Relaxed structures: BaMg2AgSi

Biaxial strain was applied to BaMg2AgSi in the (001) plane. Positive strain is tensile. Indices refer to the conventional cell of the ordered crystal (Fmm2). On the tetragonal axes of the simpler crystal in which Mg and Ba aren't told apart, (001) is of the type {001}. The atoms and the rest of the lattice relaxed, so that the only stress is the imposed one.

BaMg2AgSi (I4mm), +1% biaxial strain in the (001) plane, relaxed in r2SCAN (VASP):
{"group": "I4mm", "cell": {"a": 4.622, "c": 11.889}, "sites": [["Ag", "2a", 0, 0, 0.3854], ["Ba", "2a", 0, 0, 0.9996], ["Mg", "4b", 0, 0.5, 0.2376], ["Si", "2a", 0, 0, 0.6083]]}

BaMg2AgSi (I4mm), +1% biaxial strain in the (001) plane, relaxed in PBEsol (VASP):
{"group": "Fmm2", "cell": {"a": 6.491, "b": 6.492, "c": 11.691}, "sites": [["Ag", "4a", 0, 0, 0.3851], ["Ba", "4a", 0, 0, 0.0009], ["Mg", "8b", 0.25, 0.25, 0.2386], ["Si", "4a", 0, 0, 0.6053]]}

BaMg2AgSi (I4mm), +2% biaxial strain in the (001) plane, relaxed in r2SCAN (VASP):
{"group": "I4mm", "cell": {"a": 4.668, "c": 11.773}, "sites": [["Ag", "2a", 0, 0, 0.3847], ["Ba", "2a", 0, 0, 0.9995], ["Mg", "4b", 0, 0.5, 0.2379], ["Si", "2a", 0, 0, 0.6084]]}

BaMg2AgSi (I4mm), +2% biaxial strain in the (001) plane, relaxed in PBEsol (VASP):
{"group": "Fmm2", "cell": {"a": 6.555, "b": 6.557, "c": 11.573}, "sites": [["Ag", "4a", 0, 0, 0.3843], ["Ba", "4a", 0, 0, 0.0008], ["Mg", "8b", 0.25, 0.25, 0.239], ["Si", "4a", 0, 0, 0.6055]]}

BaMg2AgSi (I4mm), +3% biaxial strain in the (001) plane, relaxed in r2SCAN (VASP):
{"group": "I4mm", "cell": {"a": 4.714, "c": 11.661}, "sites": [["Ag", "2a", 0, 0, 0.384], ["Ba", "2a", 0, 0, 0.9995], ["Mg", "4b", 0, 0.5, 0.2383], ["Si", "2a", 0, 0, 0.6085]]}

BaMg2AgSi (I4mm), +3% biaxial strain in the (001) plane, relaxed in PBEsol (VASP):
{"group": "Fmm2", "cell": {"a": 6.619, "b": 6.621, "c": 11.459}, "sites": [["Ag", "4a", 0, 0, 0.3833], ["Ba", "4a", 0, 0, 0.0008], ["Mg", "8b", 0.25, 0.25, 0.2393], ["Si", "4a", 0, 0, 0.6057]]}

BaMg2AgSi (I4mm), +3% biaxial strain in the (001) plane, other dimensions held, relaxed in r2SCAN (VASP):
{"group": "I4mm", "cell": {"a": 4.714, "c": 12.005}, "sites": [["Ag", "2a", 0, 0, 0.3856], ["Ba", "2a", 0, 0, 0.9996], ["Mg", "4b", 0, 0.5, 0.2374], ["Si", "2a", 0, 0, 0.6085]]}

BaMg2AgSi (I4mm), +3% biaxial strain in the (001) plane, other dimensions held, relaxed in PBEsol (VASP):
{"group": "Fmm2", "cell": {"a": 6.619, "b": 6.621, "c": 11.81}, "sites": [["Ag", "4a", 0, 0, 0.3853], ["Ba", "4a", 0, 0, 0.001], ["Mg", "8b", 0.25, 0.25, 0.2385], ["Si", "4a", 0, 0, 0.6052]]}
